Relaxed structures: Cs3RbK2Bi2

One point defect at a time was put into Cs3RbK2Bi2: K vacancy (3-fold site); Bi vacancy (next to 5 Cs, 3 K and 3 Rb). The perfect cell has 32 atoms. Its lattice was held, and the atoms relaxed.

Cs3RbK2Bi2 (P3m1), relaxed in r2SCAN+rVV10:
{"group": "P3m1", "cell": {"a": 6.278, "c": 11.901}, "sites": [["Bi", "1a", 0, 0, 0.3282], ["Bi", "1b", "1/3", "2/3", 0.836], ["Cs", "1a", 0, 0, 0.6668], ["Cs", "1a", 0, 0, 0.9976], ["Cs", "1b", "1/3", "2/3", 0.4969], ["K", "1c", "2/3", "1/3", 0.3251], ["K", "1c", "2/3", "1/3", 0.8393], ["Rb", "1b", "1/3", "2/3", 0.1649]]}

A neutral K vacancy (3-fold site) in Cs3RbK2Bi2 (P3m1), 32-atom cell, relaxed in r2SCAN:
{"group": "P3m1", "cell": {"a": 12.69, "c": 12.068}, "sites": [["Bi", "1b", "1/3", "2/3", 0.8339], ["Bi", "1c", "2/3", "1/3", 0.3391], ["Bi", "3d", 0.1723, 0.3445, 0.3261], ["Bi", "3d", 0.3305, 0.1652, 0.8378], ["Cs", "1b", "1/3", "2/3", 0.4936], ["Cs", "1c", "2/3", "1/3", 0.0138], ["Cs", "1c", "2/3", "1/3", 0.6671], ["Cs", "3d", 0.1695, 0.339, 0.6656], ["Cs", "3d", 0.1706, 0.3413, 0.9953], ["Cs", "3d", 0.3091, 0.1545, 0.491], ["K", "1a", 0, 0, 0.8372], ["K", "3d", 0.5026, 0.0051, 0.8394], ["K", "3d", 0.5037, 0.0074, 0.3204], ["Rb", "1b", "1/3", "2/3", 0.1669], ["Rb", "3d", 0.2866, 0.1433, 0.1718]]}

A neutral K vacancy (3-fold site) in Cs3RbK2Bi2 (P3m1), 32-atom cell, relaxed in PBEsol:
{"group": "P3m1", "cell": {"a": 12.527, "c": 11.844}, "sites": [["Bi", "1b", "1/3", "2/3", 0.8339], ["Bi", "1c", "2/3", "1/3", 0.3384], ["Bi", "3d", 0.1718, 0.3437, 0.3275], ["Bi", "3d", 0.3305, 0.1652, 0.837], ["Cs", "1b", "1/3", "2/3", 0.4938], ["Cs", "1c", "2/3", "1/3", 0.0132], ["Cs", "1c", "2/3", "1/3", 0.6651], ["Cs", "3d", 0.17, 0.34, 0.6657], ["Cs", "3d", 0.1708, 0.3417, 0.996], ["Cs", "3d", 0.3069, 0.1534, 0.492], ["K", "1a", 0, 0, 0.8368], ["K", "3d", 0.5026, 0.0052, 0.8384], ["K", "3d", 0.5036, 0.0072, 0.3216], ["Rb", "1b", "1/3", "2/3", 0.1668], ["Rb", "3d", 0.2882, 0.1441, 0.1704]]}

A neutral K vacancy (3-fold site) in Cs3RbK2Bi2 (P3m1), 32-atom cell, relaxed in r2SCAN+rVV10:
{"group": "P3m1", "cell": {"a": 12.556, "c": 11.901}, "sites": [["Bi", "1a", 0, 0, 0.3383], ["Bi", "1c", "2/3", "1/3", 0.8339], ["Bi", "3d", 0.168, 0.3359, 0.8377], ["Bi", "3d", 0.5051, 0.0102, 0.3266], ["Cs", "1a", 0, 0, 0.0116], ["Cs", "1a", 0, 0, 0.6677], ["Cs", "1c", "2/3", "1/3", 0.4949], ["Cs", "3d", 0.1779, 0.3558, 0.4922], ["Cs", "3d", 0.5024, 0.0048, 0.6649], ["Cs", "3d", 0.5034, 0.0068, 0.9953], ["K", "1b", "1/3", "2/3", 0.8369], ["K", "3d", 0.326, 0.163, 0.3205], ["K", "3d", 0.3288, 0.1644, 0.8396], ["Rb", "1c", "2/3", "1/3", 0.166], ["Rb", "3d", 0.1887, 0.3773, 0.1714]]}

A neutral Bi vacancy (next to 5 Cs, 3 K and 3 Rb) in Cs3RbK2Bi2 (P3m1), 32-atom cell, relaxed in r2SCAN:
{"group": "P3m1", "cell": {"a": 12.69, "c": 12.068}, "sites": [["Bi", "1b", "1/3", "2/3", 0.8357], ["Bi", "3d", 0.1661, 0.3321, 0.3274], ["Bi", "3d", 0.3338, 0.1669, 0.8363], ["Cs", "1b", "1/3", "2/3", 0.496], ["Cs", "1c", "2/3", "1/3", 0.0041], ["Cs", "1c", "2/3", "1/3", 0.6731], ["Cs", "3d", 0.17, 0.34, 0.9956], ["Cs", "3d", 0.1704, 0.3407, 0.6682], ["Cs", "3d", 0.315, 0.1575, 0.5044], ["K", "1a", 0, 0, 0.334], ["K", "1a", 0, 0, 0.8348], ["K", "3d", 0.0029, 0.5014, 0.3221], ["K", "3d", 0.5007, 0.0014, 0.8399], ["Rb", "1b", "1/3", "2/3", 0.1631], ["Rb", "3d", 0.3029, 0.1514, 0.1559]]}

A neutral Bi vacancy (next to 5 Cs, 3 K and 3 Rb) in Cs3RbK2Bi2 (P3m1), 32-atom cell, relaxed in PBEsol:
{"group": "P3m1", "cell": {"a": 12.527, "c": 11.844}, "sites": [["Bi", "1b", "1/3", "2/3", 0.8353], ["Bi", "3d", 0.1662, 0.3324, 0.3287], ["Bi", "3d", 0.3342, 0.1671, 0.8357], ["Cs", "1b", "1/3", "2/3", 0.4961], ["Cs", "1c", "2/3", "1/3", 0.0049], ["Cs", "1c", "2/3", "1/3", 0.6713], ["Cs", "3d", 0.1704, 0.3408, 0.9961], ["Cs", "3d", 0.1708, 0.3417, 0.668], ["Cs", "3d", 0.3124, 0.1562, 0.5054], ["K", "1a", 0, 0, 0.3329], ["K", "1a", 0, 0, 0.8343], ["K", "3d", 0.0002, 0.5001, 0.3224], ["K", "3d", 0.5008, 0.0016, 0.839], ["Rb", "1b", "1/3", "2/3", 0.1636], ["Rb", "3d", 0.3025, 0.1512, 0.1552]]}

A neutral Bi vacancy (next to 5 Cs, 3 K and 3 Rb) in Cs3RbK2Bi2 (P3m1), 32-atom cell, relaxed in r2SCAN+rVV10:
{"group": "P3m1", "cell": {"a": 12.556, "c": 11.901}, "sites": [["Bi", "1b", "1/3", "2/3", 0.8356], ["Bi", "3d", 0.1661, 0.3323, 0.3276], ["Bi", "3d", 0.3336, 0.1668, 0.836], ["Cs", "1b", "1/3", "2/3", 0.4963], ["Cs", "1c", "2/3", "1/3", 0.0041], ["Cs", "1c", "2/3", "1/3", 0.6716], ["Cs", "3d", 0.1699, 0.3397, 0.9953], ["Cs", "3d", 0.1703, 0.3406, 0.6675], ["Cs", "3d", 0.3157, 0.1578, 0.5043], ["K", "1a", 0, 0, 0.336], ["K", "1a", 0, 0, 0.8341], ["K", "3d", 0.0001, 0.5001, 0.3224], ["K", "3d", 0.5005, 0.001, 0.8399], ["Rb", "1b", "1/3", "2/3", 0.164], ["Rb", "3d", 0.3022, 0.1511, 0.1563]]}
